Pb5Ge4Si3 (P3m1)

Pb5Ge4Si3 was built from Sn5Ge4Si3 (P3m1; itself made from Ge by substitution) by replacing Sn by Pb.

Our DFT code relaxed the cell in r2SCAN, with our DFT code's soft PAW datasets, plane waves to 500 eV, Gaussian smearing of 0.1 eV. That geometry also served for the hybrid HSE06 (VASP). A copy was also relaxed with PBEsol (our DFT code) and the machine-learned potential PET-OMat-S.

Computing times, on virtual CPUs of a shared AMD EPYC server
Method | k-points | One run
r2SCAN (our DFT code) | 8×8×2 | 2.1 min on 1 CPU
r2SCAN (VASP) | 8×8×2 | not given
PBEsol (our DFT code) | 8×8×2 | 73 s on 1 CPU
OFR2 (VASP) | 8×8×2 | not given
r2SCAN+SOC (our DFT code) | 8×8×2 | 2.1 min on 2 CPUs
HSE06 (VASP) | 8×8×2 | not given
sX-LDA (VASP) | 5×5×1 | not given
PET-OMat-S | n/a | under 1 s on 1 CPU
One run is the wall time to compute the 12-atom cell from scratch, at fixed geometry with those k-points, plus any analysis of its bands, orbitals and charges, which differs between methods. HSE06 (VASP) takes its exact exchange from every second k-point along each axis.

A machine-learned potential finds that this structure, once disturbed, distorts and gains at least 20 meV per atom. HSE06 tends to make a metal's bands too wide and its moments too large, so a GGA is often nearer to measurement. The density of states is a broadened average over interpolated bands, and can be 20% or more from the value at the Fermi level itself.

Trigonal, P3m1 (No. 156), with a = 4.037 Å, c = 24.343 Å
Si 1b (1/3, 2/3, 0.1036), 1a (0, 0, 0.6781), 1b (1/3, 2/3, 0.8096)
Ge 1b (1/3, 2/3, 0.5129), 1b (1/3, 2/3, 0.7097), 1a (0, 0, 0.8414), 1a (0, 0, 0.9421)
Pb 1b (1/3, 2/3, 0.9947), 1a (0, 0, 0.1562), 1a (0, 0, 0.2869), 1b (1/3, 2/3, 0.3974), 1a (0, 0, 0.5674)

Property | Method and value
Formation energy (eV/atom) | r2SCAN gives 0.309, PBEsol gives 0.329, PET-OMat-S gives 0.306
Volume per atom (Å³) | r2SCAN gives 28.64, PBEsol gives 28.09, PET-OMat-S gives 29.86
Bulk modulus (GPa) | PET-OMat-S gives 41
Density of states within 0.4 eV of E_F (states/eV per atom) | r2SCAN gives 0.28, HSE06 gives 0.22, PBEsol gives 0.32
Highest phonon at Γ (cm⁻¹) | PBEsol gives 375, PET-OMat-S gives 345

It has no band gap in r2SCAN, and the states at the Fermi level are mainly Pb p and Ge p. It has none in HSE06 either.

At 0 K, PBEsol finds a vibration that is very soft or unstable. In r2SCAN it is unstable against its elements.